Tetragonal MnCoN2 from first principles

MnCoN2 was derived from CoN (F-43m) by making a 1 + 1 superlattice of Co and Mn (001) planes.

How was it computed?
The geometry is from r2SCAN (VASP, 520 eV cutoff) under symmetry constraints. Single-point runs followed with the hybrid HSE06 (VASP). Values from PBEsol (Quantum ESPRESSO) follow a separate relaxation.

Computing times, on virtual CPUs of a shared Intel Xeon server
Method | k-points | One run
r2SCAN (VASP) | 12×12×9 | not given
r2SCAN (GPAW) | 12×12×9 | 98 s on 6 CPUs
PBEsol (Quantum ESPRESSO) | 12×12×9 | not given
rSCAN (GPAW) | 12×12×9 | 2.2 min on 4 CPUs
HSE06 (VASP) | 12×12×8 | not given
HSE03 (VASP) | 12×12×8 | not given
RPA@r2SCAN (VASP) | n/a | not given
PBEsol+DMFT (w2dynamics) | 12×12×8 | not given
One run is the wall time to compute the 4-atom cell from scratch, at fixed geometry with those k-points, plus any analysis of its bands, orbitals and charges, which differs between methods. HSE06 (VASP) takes its exact exchange from every second k-point along each axis. HSE03 (VASP) takes its exact exchange from every second k-point along each axis. The RPA's time for a cell covers about twenty starts of its program, on the primitive cell and several k-meshes, which count as one run. DMFT's k-points and times are for primitive cells, which can have fewer atoms, and one run covers its bands and all the iterations of its loop.

The properties listed below are for a state with no moment on Co or Mn. The formation energy's elemental references include antiferromagnetic fcc Mn. HSE06 tends to make a metal's bands too wide and its moments too large, so a GGA is often nearer to measurement. The density of states is a broadened average over interpolated bands, and can be 20% or more from the value at the Fermi level itself.

What does the calculation predict?
Property | Method and value
Formation energy (eV/atom) | r2SCAN gives −0.161, PBEsol gives −0.319
Volume per atom (Å³) | r2SCAN gives 9.43, PBEsol gives 9.26
Density of states within 0.4 eV of E_F (states/eV per atom) | r2SCAN gives 0.73, HSE06 gives 0.31, PBEsol gives 0.79

It has no band gap in r2SCAN, and the states at the Fermi level are mainly Mn d and Co d. It has none in HSE06 or HSE03 either. In GPAW, r2SCAN gives a formation energy of −0.099 eV/atom. RPA@r2SCAN in the program VASP disagrees on the formation energy, giving 0.027 eV/atom. Dynamical mean-field theory (PBEsol+DMFT in w2dynamics; U = 8.1 eV and J = 0.88 eV on Co d; U = 6.8 eV and J = 0.76 eV on Mn d; a static U of 6 eV on N p) describes the paramagnet at 600 K. Such results depend on U and J, and some true Mott insulators stay metals. The paramagnet is a Fermi liquid. It has a mass enhancement of 1.7 and no large unscreened d moment.

What is known of its stability?
At 0 K, the machine-learned potential SevenNet-0 finds no imaginary vibration in a supercell of 32 atoms. The RPA's numerical error is about 5 meV per atom in a crystal with a clear gap and 15 in one without, or at times three times that, so it doesn't resolve smaller differences. Its formation energies count from magnetic elements whose own energies can be 0.1 to 0.2 eV per atom off. In RPA@r2SCAN (VASP), at the r2SCAN geometry, this crystal's formation energy from the elements is 0.027 eV/atom.

Where are the atoms?
data_MnCoN2
_symmetry_space_group_name_H-M 'P-4m2'
_symmetry_Int_Tables_number 115
_cell_length_a 2.991
_cell_length_b 2.991
_cell_length_c 4.218
_cell_angle_alpha 90
_cell_angle_beta 90
_cell_angle_gamma 90
loop_
_atom_site_label
_atom_site_fract_x
_atom_site_fract_y
_atom_site_fract_z
N1 0.5 0 0.2384
Mn1 0 0 0
Co1 0.5 0.5 0.5